Relaxed structures: W2Al

In W2Al, every Al atom was replaced by Si, Cu or Ge. Each began in the structure of W2Al, and the atoms and the lattice relaxed within its symmetry.

W2Al (P-3m1), relaxed in LDA (VASP):
{"group": "P-3m1", "cell": {"a": 4.398, "c": 2.692}, "sites": [["Al", "1a", 0, 0, 0], ["W", "2d", "1/3", "2/3", 0.3677]]}

W2Al (P-3m1), relaxed in BEEF-vdW (VASP):
{"group": "P-3m1", "cell": {"a": 4.464, "c": 2.739}, "sites": [["Al", "1a", 0, 0, 0], ["W", "2d", "1/3", "2/3", 0.3644]]}

W2Al (P-3m1), relaxed in r2SCAN+rVV10 (VASP):
{"group": "P-3m1", "cell": {"a": 4.419, "c": 2.711}, "sites": [["Al", "1a", 0, 0, 0], ["W", "2d", "1/3", "2/3", 0.368]]}

W2Al (P-3m1), relaxed in HSE06 (our DFT code):
{"group": "P-3m1", "cell": {"a": 4.43, "c": 2.72}, "sites": [["Al", "1a", 0, 0, 0], ["W", "2d", "1/3", "2/3", 0.3675]]}

W2Al (P-3m1), relaxed in HISS+SOC (our DFT code):
{"group": "P-3m1", "cell": {"a": 4.42, "c": 2.715}, "sites": [["Al", "1a", 0, 0, 0], ["W", "2d", "1/3", "2/3", 0.3644]]}

W2Si (P-3m1), unstable to distortion according to a learned potential, relaxed in r2SCAN (our DFT code):
{"group": "P-3m1", "cell": {"a": 4.347, "c": 2.713}, "sites": [["Si", "1a", 0, 0, 0], ["W", "2d", "1/3", "2/3", 0.3305]]}

W2Si (P-3m1), unstable to distortion according to a learned potential, relaxed in PBEsol (our DFT code):
{"group": "P-3m1", "cell": {"a": 4.341, "c": 2.702}, "sites": [["Si", "1a", 0, 0, 0], ["W", "2d", "1/3", "2/3", 0.3237]]}

W2Si (P-3m1), unstable to distortion according to a learned potential, relaxed in LDA (VASP):
{"group": "P-3m1", "cell": {"a": 4.319, "c": 2.689}, "sites": [["Si", "1a", 0, 0, 0], ["W", "2d", "1/3", "2/3", 0.3286]]}

W2Si (P-3m1), unstable to distortion according to a learned potential, relaxed in BEEF-vdW (VASP):
{"group": "P-3m1", "cell": {"a": 4.379, "c": 2.731}, "sites": [["Si", "1a", 0, 0, 0], ["W", "2d", "1/3", "2/3", 0.3182]]}

W2Si (P-3m1), unstable to distortion according to a learned potential, relaxed in r2SCAN+rVV10 (VASP):
{"group": "P-3m1", "cell": {"a": 4.33, "c": 2.702}, "sites": [["Si", "1a", 0, 0, 0], ["W", "2d", "1/3", "2/3", 0.3338]]}

W2Si (P-3m1), unstable to distortion according to a learned potential, relaxed in HSE06 (our DFT code):
{"group": "P-3m1", "cell": {"a": 4.34, "c": 2.709}, "sites": [["Si", "1a", 0, 0, 0], ["W", "2d", "1/3", "2/3", 0.3381]]}

W2Si (P-3m1), unstable to distortion according to a learned potential, relaxed in HISS+SOC (our DFT code):
{"group": "P-3m1", "cell": {"a": 4.325, "c": 2.701}, "sites": [["Si", "1a", 0, 0, 0], ["W", "2d", "1/3", "2/3", 0.3362]]}

W2Cu (P-3m1), relaxed in PBEsol (our DFT code):
{"group": "P-3m1", "cell": {"a": 4.415, "c": 2.584}, "sites": [["Cu", "1a", 0, 0, 0], ["W", "2d", "1/3", "2/3", 0.327]]}

W2Cu (P-3m1), relaxed in LDA (VASP):
{"group": "P-3m1", "cell": {"a": 4.388, "c": 2.559}, "sites": [["Cu", "1a", 0, 0, 0], ["W", "2d", "1/3", "2/3", 0.3295]]}

W2Cu (P-3m1), relaxed in BEEF-vdW (VASP):
{"group": "P-3m1", "cell": {"a": 4.471, "c": 2.624}, "sites": [["Cu", "1a", 0, 0, 0], ["W", "2d", "1/3", "2/3", 0.3273]]}

W2Cu (P-3m1), relaxed in r2SCAN+rVV10 (VASP):
{"group": "P-3m1", "cell": {"a": 4.417, "c": 2.578}, "sites": [["Cu", "1a", 0, 0, 0], ["W", "2d", "1/3", "2/3", 0.3295]]}

W2Cu (P-3m1), relaxed in HSE06 (our DFT code):
{"group": "P-3m1", "cell": {"a": 4.439, "c": 2.591}, "sites": [["Cu", "1a", 0, 0, 0], ["W", "2d", "1/3", "2/3", 0.3234]]}

W2Cu (P-3m1), relaxed in HISS+SOC (our DFT code):
{"group": "P-3m1", "cell": {"a": 4.431, "c": 2.591}, "sites": [["Cu", "1a", 0, 0, 0], ["W", "2d", "1/3", "2/3", 0.3173]]}

W2Ge (P-3m1), unstable to distortion according to a learned potential, relaxed in r2SCAN (our DFT code):
{"group": "P-3m1", "cell": {"a": 4.489, "c": 2.748}, "sites": [["Ge", "1a", 0, 0, 0], ["W", "2d", "1/3", "2/3", 0.1717]]}

W2Ge (P-3m1), unstable to distortion according to a learned potential, relaxed in PBEsol (our DFT code):
{"group": "P-3m1", "cell": {"a": 4.474, "c": 2.725}, "sites": [["Ge", "1a", 0, 0, 0], ["W", "2d", "1/3", "2/3", 0.1782]]}

W2Ge (P-3m1), unstable to distortion according to a learned potential, relaxed in LDA (VASP):
{"group": "P-3m1", "cell": {"a": 4.457, "c": 2.708}, "sites": [["Ge", "1a", 0, 0, 0], ["W", "2d", "1/3", "2/3", 0.1755]]}

W2Ge (P-3m1), unstable to distortion according to a learned potential, relaxed in BEEF-vdW (VASP):
{"group": "P-3m1", "cell": {"a": 4.521, "c": 2.762}, "sites": [["Ge", "1a", 0, 0, 0], ["W", "2d", "1/3", "2/3", 0.1775]]}

W2Ge (P-3m1), unstable to distortion according to a learned potential, relaxed in r2SCAN+rVV10 (VASP):
{"group": "P-3m1", "cell": {"a": 4.475, "c": 2.734}, "sites": [["Ge", "1a", 0, 0, 0], ["W", "2d", "1/3", "2/3", 0.1717]]}

W2Ge (P-3m1), unstable to distortion according to a learned potential, relaxed in HSE06 (our DFT code):
{"group": "P-3m1", "cell": {"a": 4.476, "c": 2.75}, "sites": [["Ge", "1a", 0, 0, 0], ["W", "2d", "1/3", "2/3", 0.1678]]}

W2Ge (P-3m1), unstable to distortion according to a learned potential, relaxed in HISS+SOC (our DFT code):
{"group": "P-3m1", "cell": {"a": 4.455, "c": 2.75}, "sites": [["Ge", "1a", 0, 0, 0], ["W", "2d", "1/3", "2/3", 0.1706]]}

W2Si (P-3m1), held on the lattice of W2Al, relaxed in r2SCAN (our DFT code):
{"group": "P-3m1", "cell": {"a": 4.438, "c": 2.724}, "sites": [["Si", "1a", 0, 0, 0], ["W", "2d", "1/3", "2/3", 0.3281]]}

W2Si (P-3m1), held on the lattice of W2Al, relaxed in PBEsol (our DFT code):
{"group": "P-3m1", "cell": {"a": 4.425, "c": 2.709}, "sites": [["Si", "1a", 0, 0, 0], ["W", "2d", "1/3", "2/3", 0.3169]]}

W2Si (P-3m1), held on the lattice of W2Al, relaxed in LDA (VASP):
{"group": "P-3m1", "cell": {"a": 4.398, "c": 2.692}, "sites": [["Si", "1a", 0, 0, 0], ["W", "2d", "1/3", "2/3", 0.3247]]}

W2Si (P-3m1), held on the lattice of W2Al, relaxed in BEEF-vdW (VASP):
{"group": "P-3m1", "cell": {"a": 4.464, "c": 2.74}, "sites": [["Si", "1a", 0, 0, 0], ["W", "2d", "1/3", "2/3", 0.3111]]}

W2Si (P-3m1), held on the lattice of W2Al, relaxed in r2SCAN+rVV10 (VASP):
{"group": "P-3m1", "cell": {"a": 4.419, "c": 2.711}, "sites": [["Si", "1a", 0, 0, 0], ["W", "2d", "1/3", "2/3", 0.3315]]}

W2Si (P-3m1), held on the lattice of W2Al, relaxed in HSE06 (our DFT code):
{"group": "P-3m1", "cell": {"a": 4.43, "c": 2.72}, "sites": [["Si", "1a", 0, 0, 0], ["W", "2d", "1/3", "2/3", 0.3372]]}

W2Si (P-3m1), held on the lattice of W2Al, relaxed in HISS+SOC (our DFT code):
{"group": "P-3m1", "cell": {"a": 4.42, "c": 2.714}, "sites": [["Si", "1a", 0, 0, 0], ["W", "2d", "1/3", "2/3", 0.3349]]}
